Relaxed structures from a DFT study of Ca on C's site in C (Fd-3m)

They can include metastable forms and reference structures, such as a clean host or a free molecule. Learned potentials proposed many of the starting structures, and made any amorphous part.

A periodic cell (C279Ca, charge +1, atomic moments summing to 0.7 μB), relaxed in r2SCAN:
280
Lattice="0 -7.1195 10.6792 -7.1195 -10.6792 0 10.6792 0 -7.1195" pbc="T T T"
Ca 3.497 -10.235 -6.672
C 9.296 -1.414 -6.733
C 4.896 -7.545 -5.775
C 6.675 -5.778 -5.782
C 8.448 -4.007 -5.788
C 8.444 -0.43 -5.799
C 2.892 -9.012 -5.451
C 5.787 -6.664 -4.888
C 7.563 -4.892 -4.893
C 5.782 -3.112 -4.895
C 9.343 -3.112 -4.901
C 7.567 -1.331 -4.898
C 2.177 -10.176 -4.814
C 4.011 -8.372 -4.813
C 3.118 -11.103 -3.993
C 4.895 -9.334 -3.987
C 6.674 -7.56 -4.002
C 4.895 -5.77 -3.995
C 6.675 -3.998 -4.005
C 4.894 -2.223 -4.005
C 8.458 -2.218 -4.01
C 6.671 -0.44 -4.003
C 1.278 -9.317 -3.945
C 3.106 -7.493 -3.933
C 2.223 -12.007 -3.114
C 0.417 -10.228 -3.087
C 4.003 -10.222 -3.104
C 2.208 -8.427 -3.075
C 5.783 -8.448 -3.108
C 0.437 -6.667 -3.106
C 7.562 -6.672 -3.115
C 4.002 -6.634 -3.077
C 2.223 -4.885 -3.105
C 5.787 -4.885 -3.112
C 4.005 -3.111 -3.114
C 7.566 -3.11 -3.117
C 5.785 -1.335 -3.116
C 3.113 -12.902 -2.225
C -2.223 -11.124 -2.227
C 1.328 -11.12 -2.218
C 4.891 -11.121 -2.222
C -0.462 -9.339 -2.207
C 3.106 -9.334 -2.21
C 4.888 -7.555 -2.216
C 1.323 -7.55 -2.201
C -0.453 -5.785 -2.224
C 3.113 -5.762 -2.2
C 6.672 -5.781 -2.225
C 1.333 -4.007 -2.228
C 4.896 -3.998 -2.221
C 8.455 -4.002 -2.228
C 3.117 -2.224 -2.226
C 6.677 -2.222 -2.226
C 2.223 -13.794 -1.335
C 0.444 -12.014 -1.33
C 4 -12.012 -1.336
C -1.342 -10.233 -1.327
C 2.218 -10.231 -1.327
C 5.778 -10.233 -1.335
C -3.111 -8.452 -1.334
C 7.555 -8.457 -1.344
C 0.435 -8.449 -1.321
C 3.998 -8.448 -1.327
C -1.339 -6.673 -1.332
C 2.219 -6.662 -1.319
C 5.777 -6.672 -1.337
C 0.442 -4.897 -1.337
C 4.006 -4.883 -1.323
C 7.564 -4.893 -1.339
C 2.228 -3.118 -1.336
C 5.789 -3.112 -1.334
C 4.009 -1.336 -1.336
C 6.657 -7.567 -0.459
C 8.449 -5.788 -0.453
C -0.45 -4.013 -0.453
C 1.337 -2.239 -0.452
C 3.113 -14.687 -0.446
C 1.334 -12.906 -0.442
C 4.889 -12.903 -0.45
C -3.993 -11.126 -0.448
C -0.447 -11.123 -0.441
C 3.109 -11.124 -0.443
C -2.227 -9.343 -0.44
C 1.329 -9.341 -0.438
C 4.884 -9.345 -0.446
C -0.451 -7.561 -0.437
C 3.109 -7.559 -0.437
C -3.982 -7.54 -0.438
C -2.224 -5.779 -0.445
C 1.33 -5.779 -0.436
C 4.893 -5.783 -0.441
C 3.118 -4.002 -0.439
C 6.677 -4.006 -0.444
C 4.9 -2.226 -0.445
C 0.446 -13.798 0.447
C 4.001 -13.79 0.439
C -1.333 -12.016 0.447
C 2.221 -12.015 0.447
C 5.776 -12.017 0.443
C -3.113 -10.234 0.448
C 0.442 -10.234 0.448
C 3.997 -10.236 0.446
C 2.22 -8.452 0.45
C 5.77 -8.459 0.438
C -4.87 -8.438 0.442
C -3.104 -6.66 0.447
C 4.001 -6.673 0.449
C 7.539 -6.681 0.418
C -1.336 -4.893 0.443
C 2.224 -4.892 0.449
C 5.788 -4.898 0.447
C 9.343 -4.903 0.445
C 0.447 -3.122 0.435
C 4.021 -3.125 0.448
C 2.252 -1.349 0.448
C -1.338 -8.452 0.45
C 0.441 -6.672 0.45
C 1.338 -14.69 1.339
C -3.979 -12.927 1.332
C -0.444 -12.907 1.337
C 3.111 -12.907 1.337
C -2.221 -11.125 1.337
C 1.332 -11.124 1.336
C 4.884 -11.129 1.333
C 6.652 -9.357 1.322
C -3.995 -9.34 1.34
C -0.448 -9.343 1.337
C 3.109 -9.345 1.336
C -2.224 -7.559 1.339
C 1.331 -7.563 1.338
C 4.887 -7.567 1.333
C 8.399 -7.592 1.276
C -0.448 -5.782 1.336
C 3.112 -5.784 1.337
C 6.672 -5.793 1.333
C 10.238 -5.806 1.323
C 1.334 -4.006 1.335
C 4.901 -4.013 1.336
C -0.441 -2.233 1.315
C -5.612 -11.239 1.451
C 9.298 -6.733 2.144
C 4.023 -15.577 2.225
C -1.334 -13.799 2.224
C 2.222 -13.797 2.231
C -6.656 -12.012 2.224
C -3.107 -12.017 2.227
C 0.443 -12.013 2.224
C 3.997 -12.016 2.225
C -4.87 -10.236 2.241
C -1.335 -10.233 2.226
C 2.221 -10.235 2.225
C 5.77 -10.242 2.22
C -3.113 -8.451 2.227
C 0.442 -8.454 2.226
C 3.998 -8.456 2.224
C 7.53 -8.474 2.205
C -1.335 -6.672 2.226
C 2.221 -6.674 2.225
C 5.777 -6.678 2.222
C 0.443 -4.894 2.225
C 4.004 -4.897 2.225
C 7.568 -4.9 2.226
C 2.227 -3.12 2.224
C 1.325 -16.48 3.129
C -0.449 -14.685 3.117
C 3.118 -14.675 3.135
C -5.786 -12.917 3.128
C -2.224 -12.907 3.115
C 1.328 -12.9 3.117
C 4.887 -12.904 3.117
C -3.981 -11.12 3.139
C -0.448 -11.124 3.114
C 3.11 -11.124 3.115
C 6.655 -11.139 3.11
C 8.397 -9.402 3.087
C -2.224 -9.342 3.117
C 1.332 -9.344 3.113
C 4.886 -9.347 3.111
C -0.447 -7.563 3.114
C 3.11 -7.565 3.113
C 6.66 -7.572 3.108
C -2.227 -5.783 3.115
C 1.332 -5.785 3.114
C 4.889 -5.787 3.114
C -0.446 -4.003 3.113
C 3.113 -4.008 3.115
C -1.342 -15.574 4.003
C -3.119 -13.795 4.003
C 0.419 -13.773 4.007
C 4.003 -13.785 4.016
C -4.895 -12.013 4.01
C -1.343 -12.011 4.004
C 2.22 -12.01 4.006
C 5.775 -12.019 4.005
C 7.536 -10.26 3.998
C -3.107 -10.233 4.015
C 0.442 -10.235 4.001
C 4 -10.234 4.004
C -1.336 -8.454 4.002
C 2.222 -8.455 4.002
C 5.777 -8.458 4.002
C 0.442 -6.675 4.002
C 4 -6.677 4.003
C 7.548 -6.676 4.003
C -1.336 -4.893 4.002
C 2.222 -4.897 4.004
C 0.443 -3.121 4.01
C 2.179 -15.496 4.062
C -0.457 -16.459 4.898
C -2.232 -14.684 4.893
C 1.28 -14.629 4.921
C -4.009 -12.906 4.895
C -0.463 -12.898 4.89
C 3.109 -12.89 4.904
C -2.228 -11.126 4.895
C 1.33 -11.123 4.892
C 4.891 -11.122 4.895
C -4.009 -9.343 4.895
C -0.448 -9.347 4.888
C 3.112 -9.345 4.89
C 6.669 -9.345 4.89
C -2.229 -7.566 4.889
C 1.332 -7.566 4.89
C 4.891 -7.565 4.892
C -0.448 -5.785 4.892
C 3.111 -5.786 4.892
C 1.331 -4.01 4.897
C -3.119 -15.576 5.781
C 0.412 -15.556 5.803
C -4.899 -13.796 5.783
C -1.349 -13.792 5.784
C 2.211 -13.757 5.81
C -3.121 -12.017 5.784
C 0.436 -12.016 5.777
C 4.003 -12.005 5.791
C -1.339 -10.244 5.774
C 2.224 -10.234 5.779
C 0.444 -8.46 5.775
C 4.003 -8.456 5.78
C -1.339 -6.678 5.777
C 2.224 -6.678 5.78
C 5.782 -6.674 5.782
C 0.442 -4.899 5.784
C -2.224 -16.463 6.668
C -4.01 -14.687 6.671
C -0.465 -14.673 6.685
C -2.237 -12.91 6.672
C 1.324 -12.886 6.686
C -4.015 -11.129 6.67
C -0.452 -11.142 6.655
C 3.112 -11.118 6.678
C -2.237 -9.358 6.653
C 1.334 -9.351 6.662
C -0.45 -7.574 6.658
C 3.117 -7.567 6.667
C 1.333 -5.79 6.669
C -3.103 -17.355 7.55
C 0.442 -10.268 7.528
C -1.35 -8.48 7.525
C -4.895 -15.579 7.558
C -1.345 -15.571 7.57
C -3.124 -13.799 7.565
C -1.344 -12.026 7.555
C -3.127 -10.243 7.553
C 2.228 -8.459 7.555
C 0.446 -6.687 7.553
C -3.98 -16.47 8.429
C -5.788 -14.673 8.44
C -2.24 -11.144 8.44
C -0.454 -9.413 8.383
C 1.338 -7.573 8.435
C -2.229 -14.683 8.457
C -4.014 -12.908 8.452
C -4.869 -17.35 9.328
C -4.898 -13.792 9.346
C -3.125 -12.023 9.34
C -1.351 -10.271 9.317
C 0.452 -8.534 9.263
C -0.668 -7.897 9.902
C -5.616 -16.352 10.123

A periodic cell (C127Ca, charge +2), relaxed in HSE06:
128
Lattice="7.1195 -7.1195 0 7.1195 0 7.1195 0 -7.1195 7.1195" pbc="T T T"
C 4.86 -3.967 1.344
C 3.141 -2.249 1.337
C 1.572 -0.656 1.539
C 6.421 -5.472 1.644
C 7.577 -8.478 2.245
C 3.986 -4.888 2.23
C 2.226 -3.123 2.224
C 5.752 -6.648 2.271
C 6.685 -7.553 3.124
C 8.455 -5.783 3.127
C 3.111 -4.003 3.115
C 1.342 -2.248 3.136
C 4.893 -2.221 3.109
C 3.14 -0.449 3.136
C 4.86 -5.774 3.15
C 6.669 -3.963 3.155
C 7.561 -10.234 4.003
C 5.787 -8.453 4.004
C 9.345 -8.456 4.011
C 4.002 -6.679 4.007
C 7.568 -6.671 4.013
C 2.225 -4.893 3.995
C 5.779 -4.889 4.024
C 4.003 -3.115 4.003
C 6.679 -9.343 4.894
C 4.9 -7.564 4.895
C 8.457 -7.564 4.899
C 3.14 -5.781 4.869
C 6.678 -5.783 4.902
C 10.239 -5.785 4.896
C 1.341 -3.982 4.869
C 4.892 -4.008 4.897
C 8.46 -4.008 4.894
C 6.67 -2.266 4.851
C 3.112 -2.227 4.891
C 4.862 -0.453 4.856
C 7.576 -11.993 5.759
C 5.787 -10.233 5.784
C 9.345 -10.226 5.781
C 4.01 -8.456 5.78
C 7.565 -8.453 5.785
C 11.106 -8.461 5.776
C 2.255 -6.678 5.757
C 5.788 -6.676 5.785
C 9.346 -6.674 5.784
C 4.012 -4.896 5.784
C 7.569 -4.897 5.785
C 5.779 -3.135 5.777
C 6.43 -0.753 6.364
C 1.57 -5.579 6.464
C 6.684 -11.112 6.684
C 4.899 -9.342 6.673
C 8.458 -9.339 6.673
C 3.131 -7.563 6.674
C 6.679 -7.563 6.674
C 10.232 -7.566 6.672
C 4.903 -5.786 6.673
C 8.458 -5.787 6.673
C 12.016 -5.796 6.684
C 3.14 -3.982 6.669
C 6.677 -4.014 6.67
C 10.239 -4.008 6.673
C 4.861 -2.261 6.664
C 8.456 -2.241 6.67
C 12.873 -8.503 7.535
Ca 7.357 -13.795 7.568
C 5.752 -11.966 7.589
C 9.375 -11.99 7.563
C 4.002 -10.23 7.558
C 7.567 -10.223 7.566
C 11.121 -10.239 7.566
C 2.256 -8.481 7.559
C 5.788 -8.453 7.561
C 9.345 -8.453 7.563
C 4.015 -6.675 7.562
C 7.567 -6.675 7.562
C 11.119 -6.674 7.562
C 5.788 -4.897 7.563
C 9.345 -4.897 7.561
C 7.568 -3.127 7.558
C 12.015 -7.553 8.441
C 3.13 -5.787 8.45
C 6.685 -2.238 8.44
C 8.455 -11.11 8.453
C 6.677 -9.336 8.454
C 10.239 -9.341 8.451
C 4.903 -7.564 8.451
C 8.458 -7.564 8.451
C 6.679 -5.787 8.45
C 10.232 -5.783 8.453
C 4.899 -4.008 8.451
C 8.458 -4.011 8.452
C 11.13 -12.013 9.343
C 5.779 -10.213 9.348
C 9.351 -10.229 9.344
C 12.907 -10.237 9.34
C 4.012 -8.454 9.341
C 7.569 -8.452 9.34
C 11.132 -8.453 9.341
C 5.788 -6.674 9.339
C 9.345 -6.676 9.34
C 7.565 -4.897 9.339
C 9.376 -13.794 9.367
C 7.568 -11.959 9.397
C 10.241 -11.123 10.233
C 8.46 -9.342 10.229
C 12.023 -9.343 10.229
C 6.677 -7.567 10.223
C 10.239 -7.563 10.228
C 4.899 -5.786 10.23
C 8.458 -5.785 10.226
C 6.68 -4.007 10.23
C 11.121 -13.79 11.118
C 9.351 -12.013 11.126
C 12.906 -12.016 11.12
C 7.573 -10.235 11.122
C 11.131 -10.234 11.121
C 5.779 -8.46 11.102
C 9.351 -8.457 11.116
C 7.568 -6.679 11.11
C 12.023 -11.126 12.014
C 10.241 -9.346 12.01
C 8.456 -7.567 11.996
C 6.685 -5.797 11.999
C 7.57 -8.511 12.846
C 12.874 -13.821 12.853
C 11.132 -12.015 12.903
C 9.351 -10.241 12.899

A periodic cell (C127Ca, charge +1, net moment 1 μB), relaxed in HSE06:
128
Lattice="7.1195 -7.1195 0 7.1195 0 7.1195 0 -7.1195 7.1195" pbc="T T T"
Ca 7.034 -6.674 0.444
C 4.855 -3.959 1.35
C 3.131 -2.234 1.326
C 1.504 -0.543 1.429
C 6.469 -5.453 1.664
C 7.591 -8.451 2.218
C 3.983 -4.882 2.235
C 2.223 -3.113 2.22
C 5.751 -6.621 2.298
C 6.69 -7.546 3.12
C 8.47 -5.78 3.127
C 3.103 -4 3.117
C 1.333 -2.232 3.119
C 4.887 -2.219 3.106
C 3.13 -0.438 3.121
C 4.855 -5.768 3.159
C 6.668 -3.96 3.157
C 7.57 -10.235 4.002
C 5.796 -8.45 4.002
C 9.342 -8.452 4.001
C 4 -6.675 4.013
C 7.574 -6.666 4.01
C 2.223 -4.897 4.004
C 5.777 -4.884 4.028
C 3.998 -3.115 4.002
C 6.668 -2.27 4.848
C 4.855 -0.463 4.846
C 6.686 -9.344 4.893
C 4.906 -7.564 4.893
C 8.46 -7.562 4.895
C 3.13 -5.792 4.884
C 6.68 -5.782 4.9
C 10.247 -5.787 4.896
C 1.333 -3.998 4.886
C 4.887 -4.011 4.898
C 8.467 -4.008 4.895
C 3.103 -2.23 4.888
C 7.591 -12.018 5.787
C 5.796 -10.235 5.787
C 9.343 -10.236 5.785
C 4.018 -8.456 5.781
C 7.57 -8.453 5.784
C 11.103 -8.467 5.77
C 2.254 -6.674 5.775
C 5.791 -6.675 5.785
C 9.349 -6.674 5.783
C 4.007 -4.9 5.787
C 7.572 -4.896 5.784
C 5.777 -3.14 5.772
C 6.468 -0.777 6.341
C 1.505 -5.686 6.575
C 6.69 -11.117 6.691
C 4.906 -9.344 6.673
C 8.46 -9.342 6.674
C 3.135 -7.568 6.669
C 6.683 -7.564 6.673
C 10.233 -7.568 6.669
C 4.904 -5.787 6.674
C 8.462 -5.785 6.673
C 12.02 -5.8 6.688
C 3.131 -3.996 6.679
C 6.681 -4.013 6.669
C 10.247 -4.009 6.675
C 4.854 -2.272 6.655
C 8.47 -2.24 6.667
C 12.87 -8.53 7.509
C 9.374 -12.006 7.561
C 5.751 -11.939 7.615
C 4 -10.224 7.563
C 7.574 -10.227 7.571
C 11.12 -10.245 7.562
C 2.254 -8.463 7.563
C 5.791 -8.452 7.562
C 9.349 -8.454 7.563
C 4.015 -6.675 7.562
C 7.571 -6.675 7.562
C 11.12 -6.675 7.562
C 5.791 -4.898 7.562
C 9.349 -4.896 7.561
C 7.574 -3.123 7.554
C 10.247 -9.341 8.45
C 12.02 -7.549 8.437
C 8.46 -4.008 8.45
C 6.69 -2.233 8.434
C 8.47 -11.109 8.457
C 6.68 -9.337 8.455
C 4.904 -7.563 8.45
C 8.462 -7.564 8.451
C 3.135 -5.782 8.455
C 6.683 -5.786 8.451
C 10.233 -5.782 8.455
C 4.906 -4.006 8.451
C 9.373 -13.796 9.349
C 11.138 -12.013 9.343
C 9.361 -10.227 9.344
C 12.915 -10.234 9.338
C 7.572 -8.453 9.341
C 11.141 -8.452 9.339
C 4.007 -8.45 9.337
C 5.791 -6.675 9.339
C 9.349 -6.676 9.341
C 7.57 -4.897 9.34
C 7.593 -11.949 9.407
C 5.776 -10.209 9.353
C 10.251 -11.123 10.234
C 8.467 -9.342 10.229
C 12.032 -9.342 10.229
C 6.681 -7.568 10.224
C 10.247 -7.562 10.228
C 4.905 -5.786 10.231
C 8.46 -5.787 10.229
C 6.686 -4.006 10.231
C 11.12 -13.795 11.111
C 9.361 -12.012 11.129
C 12.915 -12.019 11.123
C 7.578 -10.235 11.122
C 11.14 -10.234 11.122
C 5.777 -8.465 11.096
C 9.361 -8.457 11.115
C 7.574 -6.683 11.114
C 12.032 -11.128 12.015
C 10.251 -9.346 12.01
C 8.47 -7.57 11.997
C 6.69 -5.804 12.004
C 12.87 -13.848 12.826
C 7.592 -8.52 12.837
C 11.141 -12.017 12.904
C 9.361 -10.242 12.9

A periodic cell (C127Ca), relaxed in HSE06:
128
Lattice="7.1195 -7.1195 0 7.1195 0 7.1195 0 -7.1195 7.1195" pbc="T T T"
Ca 7.091 -6.665 0.432
C 4.878 -3.95 1.333
C 3.147 -2.224 1.309
C 1.491 -0.538 1.419
C 6.493 -5.445 1.645
C 7.62 -8.45 2.216
C 4.005 -4.871 2.221
C 2.242 -3.103 2.208
C 5.775 -6.612 2.279
C 6.711 -7.539 3.107
C 4.878 -5.759 3.142
C 8.49 -5.771 3.113
C 3.122 -3.99 3.103
C 6.691 -3.95 3.143
C 1.347 -2.224 3.11
C 4.906 -2.207 3.093
C 3.146 -0.423 3.109
C 7.59 -10.222 3.989
C 5.813 -8.437 3.99
C 9.361 -8.441 3.989
C 4.02 -6.66 3.998
C 7.592 -6.655 3.997
C 2.242 -4.884 3.99
C 5.796 -4.873 4.014
C 4.017 -3.103 3.989
C 6.691 -2.256 4.836
C 4.878 -0.447 4.837
C 6.704 -9.332 4.88
C 4.921 -7.552 4.881
C 8.479 -7.551 4.882
C 3.146 -5.783 4.87
C 6.698 -5.771 4.887
C 10.266 -5.776 4.883
C 1.347 -3.982 4.868
C 4.906 -4 4.886
C 8.486 -3.997 4.882
C 3.122 -2.216 4.876
C 7.619 -11.995 5.763
C 5.813 -10.222 5.774
C 9.361 -10.223 5.771
C 11.125 -8.454 5.758
C 4.03 -8.44 5.771
C 7.588 -8.44 5.771
C 5.807 -6.662 5.773
C 9.368 -6.662 5.77
C 2.263 -6.647 5.762
C 4.022 -4.887 5.774
C 7.589 -4.885 5.771
C 5.796 -3.127 5.759
C 6.494 -0.761 6.333
C 1.49 -5.67 6.559
C 4.878 -2.256 6.646
C 6.71 -11.104 6.672
C 4.921 -9.33 6.66
C 8.479 -9.33 6.661
C 3.14 -7.553 6.66
C 6.699 -7.552 6.66
C 10.253 -7.555 6.657
C 4.917 -5.775 6.661
C 8.48 -5.774 6.66
C 12.042 -5.788 6.675
C 3.147 -3.982 6.67
C 6.698 -4.001 6.657
C 10.266 -3.998 6.662
C 8.491 -2.228 6.657
C 9.384 -11.993 7.534
C 11.14 -10.231 7.546
C 12.895 -8.513 7.5
C 5.807 -8.439 7.55
C 9.368 -8.442 7.55
C 4.025 -6.663 7.549
C 7.588 -6.663 7.549
C 11.14 -6.663 7.549
C 5.807 -4.887 7.549
C 9.367 -4.884 7.549
C 7.592 -3.111 7.542
C 5.775 -11.933 7.598
C 4.021 -10.215 7.552
C 7.592 -10.215 7.556
C 2.265 -8.453 7.564
C 8.49 -11.098 8.441
C 6.698 -9.325 8.441
C 10.266 -9.328 8.437
C 4.917 -7.551 8.437
C 8.48 -7.552 8.438
C 12.042 -7.537 8.424
C 3.14 -5.773 8.438
C 6.699 -5.774 8.438
C 10.253 -5.77 8.442
C 4.921 -3.995 8.438
C 8.479 -3.996 8.438
C 6.71 -2.222 8.425
C 9.383 -13.798 9.336
C 11.15 -12.005 9.327
C 5.796 -10.198 9.339
C 9.378 -10.215 9.33
C 12.932 -10.224 9.324
C 4.022 -8.439 9.325
C 7.589 -8.441 9.327
C 11.16 -8.439 9.325
C 5.807 -6.663 9.326
C 9.367 -6.663 9.328
C 7.588 -4.885 9.327
C 7.613 -11.938 9.392
C 10.268 -11.111 10.22
C 8.486 -9.329 10.216
C 12.05 -9.33 10.216
C 6.698 -7.555 10.211
C 10.266 -7.55 10.215
C 4.921 -5.774 10.217
C 8.479 -5.774 10.216
C 6.704 -3.994 10.218
C 11.14 -13.785 11.1
C 9.378 -12.002 11.115
C 12.932 -12.008 11.108
C 7.596 -10.223 11.109
C 11.157 -10.223 11.109
C 5.796 -8.453 11.085
C 9.378 -8.443 11.103
C 7.592 -6.67 11.101
C 12.05 -11.115 12.002
C 10.268 -9.334 11.998
C 8.49 -7.555 11.986
C 6.711 -5.786 11.991
C 12.896 -13.832 12.82
C 7.613 -8.507 12.825
C 11.16 -12.006 12.892
C 9.378 -10.23 12.888

A periodic cell (C127Ca, charge -1, net moment 1 μB), relaxed in HSE06:
128
Lattice="7.1195 -7.1195 0 7.1195 0 7.1195 0 -7.1195 7.1195" pbc="T T T"
C 4.864 -3.968 1.334
C 3.137 -2.242 1.319
C 1.519 -0.587 1.469
C 6.429 -5.462 1.652
C 7.608 -8.468 2.233
C 3.99 -4.887 2.231
C 2.228 -3.118 2.221
C 5.75 -6.63 2.281
C 6.692 -7.552 3.114
C 8.466 -5.786 3.118
C 3.109 -4.005 3.114
C 1.331 -2.241 3.125
C 4.896 -2.221 3.106
C 3.136 -0.434 3.127
C 4.863 -5.784 3.151
C 6.689 -3.967 3.152
C 7.574 -10.236 4.002
C 5.796 -8.451 3.999
C 9.347 -8.455 4.003
C 4.003 -6.673 4.01
C 7.573 -6.67 4.005
C 2.227 -4.898 4.001
C 5.783 -4.888 4.021
C 4.004 -3.117 4.002
C 6.685 -9.346 4.892
C 4.904 -7.565 4.892
C 8.462 -7.565 4.893
C 3.134 -5.799 4.879
C 6.681 -5.784 4.897
C 10.247 -5.788 4.893
C 1.33 -3.994 4.878
C 4.895 -4.012 4.897
C 8.466 -4.008 4.892
C 6.689 -2.267 4.851
C 3.11 -2.229 4.89
C 4.865 -0.449 4.853
C 7.605 -12.006 5.771
C 5.796 -10.237 5.786
C 9.347 -10.236 5.782
C 4.015 -8.455 5.783
C 7.571 -8.455 5.783
C 11.11 -8.465 5.772
C 2.252 -6.658 5.769
C 5.791 -6.676 5.784
C 9.35 -6.676 5.782
C 4.008 -4.899 5.784
C 7.572 -4.898 5.783
C 5.783 -3.136 5.773
C 6.429 -0.769 6.348
C 1.504 -5.655 6.542
C 6.691 -11.123 6.684
C 4.904 -9.346 6.672
C 8.462 -9.345 6.673
C 3.127 -7.566 6.672
C 6.682 -7.566 6.672
C 10.237 -7.569 6.669
C 4.902 -5.788 6.673
C 8.463 -5.787 6.671
C 12.026 -5.799 6.684
C 3.134 -3.993 6.684
C 6.681 -4.013 6.669
C 10.247 -4.009 6.673
C 4.863 -2.266 6.669
C 8.467 -2.234 6.67
C 9.372 -12.002 7.543
C 12.87 -8.515 7.515
Ca 7.21 -13.812 7.577
C 5.753 -11.958 7.604
C 4.005 -10.23 7.565
C 7.573 -10.232 7.567
C 11.122 -10.244 7.558
C 2.257 -8.473 7.58
C 5.792 -8.454 7.562
C 9.35 -8.456 7.562
C 4.011 -6.676 7.561
C 7.571 -6.676 7.561
C 11.125 -6.676 7.561
C 5.791 -4.899 7.561
C 9.35 -4.897 7.561
C 7.573 -3.121 7.555
C 10.246 -9.344 8.45
C 4.903 -7.565 8.45
C 12.024 -7.554 8.438
C 8.462 -4.009 8.45
C 6.692 -2.23 8.437
C 8.466 -11.12 8.453
C 6.682 -9.341 8.454
C 8.463 -7.566 8.451
C 3.126 -5.787 8.451
C 6.682 -5.787 8.451
C 10.236 -5.784 8.454
C 4.904 -4.007 8.45
C 11.134 -12.018 9.339
C 5.784 -10.217 9.35
C 9.356 -10.232 9.341
C 12.916 -10.235 9.336
C 4.01 -8.454 9.339
C 7.572 -8.455 9.34
C 11.139 -8.453 9.338
C 5.791 -6.677 9.339
C 9.35 -6.677 9.341
C 7.571 -4.898 9.34
C 9.375 -13.816 9.356
C 7.57 -11.958 9.399
C 10.248 -11.126 10.231
C 8.466 -9.345 10.23
C 12.03 -9.343 10.228
C 6.681 -7.569 10.225
C 10.246 -7.565 10.23
C 4.904 -5.787 10.231
C 8.461 -5.788 10.23
C 6.686 -4.007 10.231
C 11.124 -13.8 11.114
C 9.356 -12.017 11.124
C 12.916 -12.021 11.122
C 7.574 -10.236 11.121
C 11.137 -10.236 11.121
C 5.783 -8.465 11.102
C 9.355 -8.456 11.118
C 7.573 -6.683 11.117
C 12.03 -11.129 12.014
C 10.248 -9.347 12.011
C 8.466 -7.568 12.005
C 6.692 -5.799 12.008
C 12.873 -13.84 12.843
C 7.57 -8.514 12.843
C 11.139 -12.02 12.905
C 9.356 -10.241 12.901

A periodic cell (C127Ca, charge -2), relaxed in HSE06:
128
Lattice="7.1195 -7.1195 0 7.1195 0 7.1195 0 -7.1195 7.1195" pbc="T T T"
C 4.865 -3.973 1.323
C 3.138 -2.246 1.321
C 1.553 -0.643 1.528
C 6.419 -5.513 1.608
C 7.601 -8.478 2.246
C 3.992 -4.89 2.227
C 2.226 -3.121 2.224
C 5.747 -6.637 2.266
C 6.685 -7.554 3.115
C 4.865 -5.795 3.145
C 8.453 -5.788 3.113
C 3.112 -4.006 3.111
C 6.689 -3.974 3.143
C 1.326 -2.244 3.132
C 4.898 -2.221 3.11
C 3.137 -0.433 3.132
C 7.57 -10.233 4.001
C 5.79 -8.451 4.001
C 9.347 -8.455 4.009
C 4.002 -6.672 4.005
C 7.566 -6.671 4.006
C 2.227 -4.894 3.996
C 5.781 -4.89 4.015
C 4.004 -3.115 4.002
C 6.679 -9.345 4.893
C 4.898 -7.564 4.892
C 8.457 -7.565 4.894
C 3.142 -5.798 4.869
C 6.675 -5.783 4.897
C 10.238 -5.787 4.893
C 1.328 -3.982 4.87
C 4.898 -4.007 4.896
C 8.457 -4.005 4.893
C 6.69 -2.257 4.861
C 3.113 -2.224 4.894
C 4.865 -0.435 4.86
C 7.607 -11.988 5.755
C 5.792 -10.238 5.787
C 9.348 -10.228 5.782
C 4.008 -8.454 5.785
C 7.566 -8.454 5.784
C 11.113 -8.459 5.779
C 5.787 -6.676 5.784
C 9.343 -6.675 5.783
C 2.26 -6.646 5.754
C 4.013 -4.893 5.78
C 7.566 -4.897 5.783
C 5.782 -3.127 5.779
C 6.423 -0.719 6.404
C 1.569 -5.577 6.463
C 6.687 -11.125 6.684
C 4.899 -9.346 6.673
C 8.458 -9.343 6.672
C 3.123 -7.561 6.675
C 6.677 -7.565 6.673
C 10.232 -7.567 6.67
C 4.9 -5.785 6.672
C 8.457 -5.785 6.673
C 12.017 -5.795 6.683
C 3.142 -3.983 6.685
C 6.677 -4.009 6.67
C 10.239 -4.005 6.675
C 4.866 -2.257 6.683
C 8.454 -2.227 6.675
C 9.379 -11.988 7.534
C 12.868 -8.496 7.525
Ca 7.432 -13.78 7.55
C 5.747 -11.973 7.602
C 4.001 -10.23 7.567
C 7.567 -10.232 7.566
C 11.122 -10.238 7.559
C 2.256 -8.479 7.588
C 5.786 -8.454 7.563
C 9.344 -8.454 7.563
C 4.011 -6.676 7.562
C 7.566 -6.676 7.563
C 11.121 -6.676 7.562
C 5.787 -4.897 7.561
C 9.344 -4.897 7.562
C 7.566 -3.118 7.56
C 8.454 -11.125 8.448
C 12.017 -7.556 8.443
C 3.124 -5.788 8.449
C 6.684 -2.227 8.442
C 6.676 -9.341 8.454
C 10.238 -9.345 8.451
C 4.9 -7.565 8.454
C 8.457 -7.566 8.453
C 6.678 -5.784 8.452
C 10.233 -5.784 8.454
C 4.899 -4.005 8.451
C 8.458 -4.008 8.452
C 11.129 -12.016 9.341
C 5.781 -10.222 9.347
C 9.344 -10.235 9.341
C 12.909 -10.233 9.339
C 4.012 -8.456 9.343
C 7.566 -8.454 9.342
C 11.128 -8.452 9.339
C 5.788 -6.675 9.341
C 9.345 -6.675 9.341
C 7.566 -4.896 9.342
C 9.374 -13.822 9.365
C 7.539 -11.975 9.382
C 10.237 -11.126 10.231
C 8.457 -9.344 10.233
C 12.02 -9.342 10.23
C 6.676 -7.567 10.229
C 10.237 -7.564 10.232
C 4.899 -5.787 10.234
C 8.459 -5.786 10.229
C 6.679 -4.005 10.233
C 11.12 -13.799 11.117
C 9.344 -12.016 11.123
C 12.91 -12.018 11.125
C 7.562 -10.235 11.122
C 11.128 -10.236 11.122
C 5.782 -8.458 11.111
C 9.345 -8.453 11.123
C 7.566 -6.677 11.119
C 12.021 -11.128 12.015
C 10.239 -9.345 12.012
C 8.453 -7.561 12.012
C 6.686 -5.796 12.012
C 12.867 -13.836 12.861
C 11.129 -12.018 12.905
C 9.346 -10.236 12.904
C 7.539 -8.496 12.862
